Relaxed structures: ScGa2AlO6

One point defect at a time was put into ScGa2AlO6: Sc vacancy; Ga vacancy (site 2 of 2). The perfect cell has 40 atoms. Its lattice was held, and the atoms relaxed.

A neutral Sc vacancy in ScGa2AlO6 (R3), 40-atom cell, spin-polarized, relaxed in PBEsol (VASP):
{"group": "R3", "cell": {"a": 10.05, "c": 13.601}, "sites": [["Al", "3a", 0, 0, 0.1503], ["Al", "9b", 0.0027, 0.5004, 0.1507], ["Ga", "3a", 0, 0, 0.3601], ["Ga", "3a", 0, 0, 0.8277], ["Ga", "9b", 0.002, 0.4992, 0.8543], ["Ga", "9b", 0.0116, 0.5037, 0.3604], ["O", "9b", 0.0053, 0.8576, 0.2465], ["O", "9b", 0.0086, 0.358, 0.2486], ["O", "9b", 0.009, 0.1727, 0.0852], ["O", "9b", 0.0108, 0.6729, 0.0844], ["O", "9b", 0.0203, 0.8095, 0.5814], ["O", "9b", 0.1646, 0.4897, 0.0884], ["O", "9b", 0.1697, 0.0093, 0.7554], ["O", "9b", 0.1749, 0.6901, 0.5755], ["Sc", "9b", 0.0045, 0.504, 0.6426]]}

A neutral Ga vacancy (site 2 of 2) in ScGa2AlO6 (R3), 40-atom cell, spin-polarized, relaxed in PBEsol (VASP):
{"group": "R3", "cell": {"a": 10.05, "c": 13.601}, "sites": [["Al", "3a", 0, 0, 0.1543], ["Al", "9b", 0.17, 0.8295, 0.4864], ["Ga", "3a", 0, 0, 0.8603], ["Ga", "9b", 0.1674, 0.8324, 0.6925], ["Ga", "9b", 0.1677, 0.343, 0.1879], ["O", "9b", 0.0006, 0.6771, 0.4156], ["O", "9b", 0.0022, 0.3561, 0.2506], ["O", "9b", 0.0094, 0.1674, 0.0792], ["O", "9b", 0.0167, 0.8574, 0.2348], ["O", "9b", 0.0205, 0.8309, 0.5779], ["O", "9b", 0.1397, 0.4663, 0.0901], ["O", "9b", 0.1569, 0.0014, 0.7541], ["O", "9b", 0.1677, 0.685, 0.5803], ["Sc", "3a", 0, 0, 0.6462], ["Sc", "9b", 0.1747, 0.8192, 0.9769]]}
